Relaxed structures: RhIrO4

Hydrostatic pressure was applied to RhIrO4. The atoms and the lattice relaxed at each pressure.

RhIrO4 (Cmmm), at 4 GPa, relaxed in PBEsol:
{"group": "Cmmm", "cell": {"a": 6.263, "b": 6.311, "c": 3.11}, "sites": [["Ir", "2a", 0, 0, 0], ["O", "4g", 0.1942, 0.5, 0], ["O", "4j", 0, 0.1904, 0.5], ["Rh", "2c", 0, 0.5, 0.5]]}

RhIrO4 (Cmmm), at 8 GPa, relaxed in PBEsol:
{"group": "Cmmm", "cell": {"a": 6.23, "b": 6.274, "c": 3.103}, "sites": [["Ir", "2a", 0, 0, 0], ["O", "4g", 0.1938, 0.5, 0], ["O", "4j", 0, 0.1905, 0.5], ["Rh", "2c", 0, 0.5, 0.5]]}

RhIrO4 (Cmmm), at 12 GPa, relaxed in PBEsol:
{"group": "Cmmm", "cell": {"a": 6.2, "b": 6.24, "c": 3.096}, "sites": [["Ir", "2a", 0, 0, 0], ["O", "4g", 0.1935, 0.5, 0], ["O", "4j", 0, 0.1905, 0.5], ["Rh", "2c", 0, 0.5, 0.5]]}

RhIrO4 (Cmmm), at 16 GPa, relaxed in PBEsol:
{"group": "Cmmm", "cell": {"a": 6.171, "b": 6.208, "c": 3.09}, "sites": [["Ir", "2a", 0, 0, 0], ["O", "4g", 0.1932, 0.5, 0], ["O", "4j", 0, 0.1905, 0.5], ["Rh", "2c", 0, 0.5, 0.5]]}
